Monoclinic SnSi2S6 from first principles

SnSi2S6 was built from SnSi2O6 (C2; itself made from SiO2 by substitution) by replacing O by S.

VASP relaxed the cell in PBE, with PBE PAW potentials (Si, S, Sn_d), a 520 eV cutoff, Gaussian smearing of 0.02 eV. That geometry also served for the hybrid HSE06@PBE (GPAW). A copy was also relaxed with the machine-learned potential MACE-MPA-0+D3(BJ).

Computing times, on virtual CPUs of a shared server
Method | k-points | One run
PBE (VASP) | 5×5×4 | not given
mBJ (VASP) | 5×5×4 | not given
HSE06@PBE (GPAW) | 3×3×2 | 2.5 min on 4 CPUs
MACE-MPA-0+D3(BJ) | n/a | under 1 s on 1 CPU
One run is the wall time to compute the 9-atom cell from scratch, at fixed geometry with those k-points, plus any analysis of its bands, orbitals and charges, which differs between methods.

The formation energy's elemental references include the S8 molecule. In PBE, the valence edge lies off the points of symmetry and was only roughly located, which at times puts the hole mass 10% or more off.

The crystal is monoclinic (C2). Its primitive cell in POSCAR format:
SnSi2S6
1.0
-5.5018 2.8694 0.0609
-5.5018 -2.8694 0.0609
-0.1537 0 6.9858
S Si Sn
6 2 1
Direct
0.6496 0.2607 0.7239
0.0095 0.6836 0.1049
0.3684 0.0771 0.3808
0.7393 0.3504 0.2761
0.9229 0.6316 0.6192
0.3164 0.9905 0.8951
0.5409 0.9986 0.6609
0.0014 0.4591 0.3391
0.4516 0.5484 0

Property | Method and value
Band gap (eV) | PBE gives 1.45, HSE06@PBE gives 2.41
Formation energy (eV/atom) | PBE gives −0.443, MACE-MPA-0+D3(BJ) gives −0.584
Volume per atom (Å³) | PBE gives 24.50, MACE-MPA-0+D3(BJ) gives 22.80
Bulk modulus (GPa) | MACE-MPA-0+D3(BJ) gives 33
Harmonic-mean electron mass (m_e) | PBE gives 0.504
Harmonic-mean hole mass (m_e) | PBE gives 1.76

In PBE the gap is indirect; the valence edge is mainly S p; the conduction edge is mainly S p and Sn s. mBJ in the program VASP disagrees on the harmonic-mean electron mass, giving 0.668 m_e.

At 0 K, local-orbital PBE in the program SIESTA finds almost no stiffness against one strain.